Tetragonal Mn2Pb from first principles

This crystal was modelled from Mn2Ga (I4/mmm) by replacing Ga by Pb.

Structure relaxed by PBEsol in our DFT code. Also run on that structure: LDA (GPAW). Relaxed separately: the machine-learned potential PET-OMat-S.

Computing times, on virtual CPUs of a shared AMD EPYC server
Method | k-points | One run
PBEsol (our DFT code) | 13×13×13 | 58 s on 1 CPU
LDA (GPAW) | 13×13×13 | not given
PET-OMat-S | n/a | 1.3 s on 1 CPU
One run is the wall time to compute the 3-atom cell from scratch, at fixed geometry with those k-points, plus any analysis of its bands, orbitals and charges, which differs between methods.

The cell's proportions changed by 23% as it relaxed. The formation energy's elemental references include antiferromagnetic fcc Mn. The Fermi velocity is from interpolated bands, which at times puts it 10 to 20% too low. The density of states is a broadened average over interpolated bands, and can be 20% or more from the value at the Fermi level itself. Bulk Mn2Pb was computed with parallel spins. At its relaxed geometry under PBEsol, the lower of two antiparallel starts ends about 65 meV per magnetic atom higher, and no other order was tried.

Property | PBEsol | PET-OMat-S | LDA
Formation energy (eV/atom) | 0.551 | 0.455 | n/a
Spin moment per atom (μB) | 2.15 | n/a | 2.05
Volume per atom (Å³) | 16.65 | 17.43 | n/a
Bulk modulus (GPa) | 92 | n/a | n/a
Density of states at E_F (states/eV per atom) | 0.55 | n/a | 0.83
Shear modulus (GPa) | 31 | n/a | n/a
Highest phonon at Γ (cm⁻¹) | 217 | 194 | n/a
Mean Fermi velocity (10⁵ m/s) | 4.6 | n/a | 3.2

It has no band gap in PBEsol, and the states at the Fermi level are mainly Mn d. r2SCAN in the program VASP has no result, as it relaxes the crystal to another structure. MS0 in the program VASP has no result, as it relaxes the crystal to another structure.

At 0 K, PBEsol finds no imaginary vibration at the zone centre, though PET-OMat-S finds almost no stiffness against one strain. In PBEsol it is unstable against its elements.

The crystal is tetragonal, I4/mmm (No. 139), with a = 3.366 Å, c = 8.817 Å. Its sites are Mn 4e (0, 0, 0.323); Pb 2a (0, 0, 0).